Relaxed structures: TaV2Ru

One point defect at a time was put into TaV2Ru: V vacancy (next to 4 Ru and 4 V); V vacancy (next to 4 Ta and 4 V); Ta vacancy. The perfect cell has 32 atoms. Its lattice was held, and the atoms relaxed.

TaV2Ru (F-43m), relaxed in PBEsol:
{"group": "F-43m", "cell": {"a": 6.091}, "sites": [["Ru", "4c", 0.25, 0.25, 0.25], ["Ta", "4a", 0, 0, 0], ["V", "4b", 0, 0, 0.5], ["V", "4d", 0.25, 0.25, 0.75]]}

TaV2Ru (F-43m), relaxed in r2SCAN+SOC:
{"group": "F-43m", "cell": {"a": 6.127}, "sites": [["Ru", "4c", 0.25, 0.25, 0.25], ["Ta", "4a", 0, 0, 0], ["V", "4b", 0, 0, 0.5], ["V", "4d", 0.25, 0.25, 0.75]]}

A neutral V vacancy (next to 4 Ru and 4 V) in TaV2Ru (F-43m), 32-atom cell, relaxed in r2SCAN:
{"group": "F-43m", "cell": {"a": 12.256}, "sites": [["Ru", "16e", 0.1228, 0.1228, 0.8772], ["Ru", "16e", 0.1239, 0.1239, 0.3761], ["Ta", "4a", 0, 0, 0], ["Ta", "4b", 0, 0, 0.5], ["Ta", "24g", 0.0016, 0.25, 0.75], ["V", "4c", 0.25, 0.25, 0.25], ["V", "16e", 0.1263, 0.1263, 0.1263], ["V", "16e", 0.1271, 0.1271, 0.6271], ["V", "24f", 0, 0, 0.2515]]}

A neutral V vacancy (next to 4 Ru and 4 V) in TaV2Ru (F-43m), 32-atom cell, relaxed in PBEsol:
{"group": "F-43m", "cell": {"a": 12.181}, "sites": [["Ru", "16e", 0.1232, 0.1232, 0.8768], ["Ru", "16e", 0.1244, 0.1244, 0.3756], ["Ta", "4a", 0, 0, 0], ["Ta", "4b", 0, 0, 0.5], ["Ta", "24g", 0.002, 0.25, 0.75], ["V", "4c", 0.25, 0.25, 0.25], ["V", "16e", 0.126, 0.126, 0.126], ["V", "16e", 0.1261, 0.1261, 0.6261], ["V", "24f", 0, 0, 0.2516]]}

A neutral V vacancy (next to 4 Ru and 4 V) in TaV2Ru (F-43m), 32-atom cell, relaxed in r2SCAN+SOC:
{"group": "F-43m", "cell": {"a": 12.254}, "sites": [["Ru", "16e", 0.1228, 0.1228, 0.8772], ["Ru", "16e", 0.1239, 0.1239, 0.3761], ["Ta", "4a", 0, 0, 0], ["Ta", "4b", 0, 0, 0.5], ["Ta", "24g", 0.0016, 0.25, 0.75], ["V", "4c", 0.25, 0.25, 0.25], ["V", "16e", 0.1263, 0.1263, 0.1263], ["V", "16e", 0.1272, 0.1272, 0.6272], ["V", "24f", 0, 0, 0.2514]]}

A neutral V vacancy (next to 4 Ta and 4 V) in TaV2Ru (F-43m), 32-atom cell, relaxed in r2SCAN:
{"group": "F-43m", "cell": {"a": 12.256}, "sites": [["Ru", "4a", 0, 0, 0], ["Ru", "4b", 0, 0, 0.5], ["Ru", "24g", 0.0005, 0.25, 0.25], ["Ta", "16e", 0.1252, 0.1252, 0.1252], ["Ta", "16e", 0.1302, 0.1302, 0.6302], ["V", "4c", 0.25, 0.25, 0.25], ["V", "16e", 0.1228, 0.1228, 0.3772], ["V", "16e", 0.1244, 0.1244, 0.8756], ["V", "24f", 0, 0, 0.2511]]}

A neutral V vacancy (next to 4 Ta and 4 V) in TaV2Ru (F-43m), 32-atom cell, relaxed in PBEsol:
{"group": "F-43m", "cell": {"a": 12.181}, "sites": [["Ru", "4a", 0, 0, 0], ["Ru", "4b", 0, 0, 0.5], ["Ru", "24g", 0.0008, 0.25, 0.25], ["Ta", "16e", 0.1253, 0.1253, 0.1253], ["Ta", "16e", 0.13, 0.13, 0.63], ["V", "4c", 0.25, 0.25, 0.25], ["V", "16e", 0.1229, 0.1229, 0.3771], ["V", "16e", 0.1243, 0.1243, 0.8757], ["V", "24f", 0, 0, 0.251]]}

A neutral V vacancy (next to 4 Ta and 4 V) in TaV2Ru (F-43m), 32-atom cell, relaxed in r2SCAN+SOC:
{"group": "F-43m", "cell": {"a": 12.254}, "sites": [["Ru", "4a", 0, 0, 0], ["Ru", "4b", 0, 0, 0.5], ["Ru", "24g", 0.0005, 0.25, 0.25], ["Ta", "16e", 0.1252, 0.1252, 0.1252], ["Ta", "16e", 0.1302, 0.1302, 0.6302], ["V", "4c", 0.25, 0.25, 0.25], ["V", "16e", 0.1228, 0.1228, 0.3772], ["V", "16e", 0.1244, 0.1244, 0.8756], ["V", "24f", 0, 0, 0.2511]]}

A neutral Ta vacancy in TaV2Ru (F-43m), 32-atom cell, relaxed in r2SCAN:
{"group": "F-43m", "cell": {"a": 12.256}, "sites": [["Ru", "16e", 0.126, 0.126, 0.874], ["Ru", "16e", 0.1269, 0.1269, 0.3731], ["Ta", "4b", 0, 0, 0.5], ["Ta", "24g", 0.0006, 0.25, 0.25], ["V", "4c", 0.25, 0.25, 0.25], ["V", "4d", 0.25, 0.25, 0.75], ["V", "16e", 0.1158, 0.1158, 0.1158], ["V", "16e", 0.1241, 0.1241, 0.6241], ["V", "24f", 0, 0, 0.2483]]}

A neutral Ta vacancy in TaV2Ru (F-43m), 32-atom cell, relaxed in PBEsol:
{"group": "F-43m", "cell": {"a": 12.181}, "sites": [["Ru", "16e", 0.1255, 0.1255, 0.8745], ["Ru", "16e", 0.1265, 0.1265, 0.3735], ["Ta", "4b", 0, 0, 0.5], ["Ta", "24g", 0.0005, 0.25, 0.25], ["V", "4c", 0.25, 0.25, 0.25], ["V", "4d", 0.25, 0.25, 0.75], ["V", "16e", 0.1164, 0.1164, 0.1164], ["V", "16e", 0.1243, 0.1243, 0.6243], ["V", "24f", 0, 0, 0.2482]]}

A neutral Ta vacancy in TaV2Ru (F-43m), 32-atom cell, relaxed in r2SCAN+SOC:
{"group": "F-43m", "cell": {"a": 12.254}, "sites": [["Ru", "16e", 0.126, 0.126, 0.874], ["Ru", "16e", 0.1268, 0.1268, 0.3732], ["Ta", "4b", 0, 0, 0.5], ["Ta", "24g", 0.0006, 0.25, 0.25], ["V", "4c", 0.25, 0.25, 0.25], ["V", "4d", 0.25, 0.25, 0.75], ["V", "16e", 0.1157, 0.1157, 0.1157], ["V", "16e", 0.1241, 0.1241, 0.6241], ["V", "24f", 0, 0, 0.2484]]}
